Orthorhombic Mn5CoSi6 from first principles

Mn5CoSi6 was derived from CoSn (P6/mmm) by replacing 83.3% of the Co by Mn in an ordered pattern, then replacing Sn by Si.

How was it computed?
Our DFT code relaxed the cell in PBEsol, with our DFT code's soft PAW datasets, plane waves to 420 eV, Gaussian smearing of 0.1 eV. A copy was also relaxed with the hybrid HSE06 (our DFT code) and the machine-learned potential SevenNet-0.

Computing times, on virtual CPUs of a shared AMD EPYC server
Method | k-points | One run
PBEsol (our DFT code) | 7×7×7 | 97 s on 1 CPU
r2SCAN (VASP) | 7×7×7 | not given
HSE12s (our DFT code) | 7×7×7 | 98 s on 16 CPUs
HSE06 (our DFT code) | 7×7×7 | 1.7 min on 16 CPUs
SevenNet-0 | n/a | under 1 s on 1 CPU
PBEsol+DMFT (w2dynamics) | 8×8×8 | not given
One run is the wall time to compute the 12-atom cell from scratch, at fixed geometry with those k-points, plus any analysis of its bands, orbitals and charges, which differs between methods. DMFT's k-points and times are for primitive cells, which can have fewer atoms, and one run covers its bands and all the iterations of its loop.

The formation energy's elemental references include antiferromagnetic fcc Mn. HSE06 tends to make a metal's bands too wide and its moments too large, so a GGA is often nearer to measurement. Bulk Mn5CoSi6 was computed with parallel spins. At its relaxed geometry under PBEsol, the lower of two antiparallel starts ends about 20 meV per magnetic atom lower, so the moment, gap and stability given are not the ground state's.

Where are the atoms?
The crystal is orthorhombic (Immm). Its primitive cell in POSCAR format:
Mn5CoSi6
1.0
2.4383 -4.2232 0
-4.8414 0.0203 -3.8551
4.8414 -0.0203 -3.8551
Mn Co Si
5 1 6
Direct
0.9999 0.7496 0.2504
0.0001 0.2504 0.7496
0.4993 0.7496 0.2504
0.5007 0.2504 0.7496
0.5 0.5 0.5
0.5 0 0
0 0 0
0 0.5 0.5
0.3325 0.5835 0.9185
0.3325 0.0815 0.4165
0.6675 0.4165 0.0815
0.6675 0.9185 0.5835

What does the calculation predict?
Method | Formation energy (eV/atom) | Spin moment per atom (μB) | Volume per atom (Å³) | Bulk modulus (GPa)
PBEsol | −0.341 | 0.66 | 13.11 | n/a
HSE06 | n/a | 1.03 | n/a | n/a
SevenNet-0 | −0.319 | n/a | 13.68 | 204

It has no band gap in PBEsol, and the states at the Fermi level are mainly Mn d. It has none in HSE12s or HSE06 either. The hybrid HSE12s in our DFT code disagrees on the spin moment per atom, giving 1.67 μB. Dynamical mean-field theory (PBEsol+DMFT in w2dynamics; U = 7.3 eV and J = 0.88 eV on Co d; U = 6 eV and J = 0.76 eV on Mn d) describes the paramagnet at 600 K. Such results depend on U and J. The paramagnet is a metal whose quasiparticles are damped, so its mass enhancement is rough. It has a mass enhancement of 2.6 and unscreened d moments of up to 1.2 μB.

What is known of its stability?
At 0 K, PBEsol finds no imaginary vibration at the zone centre.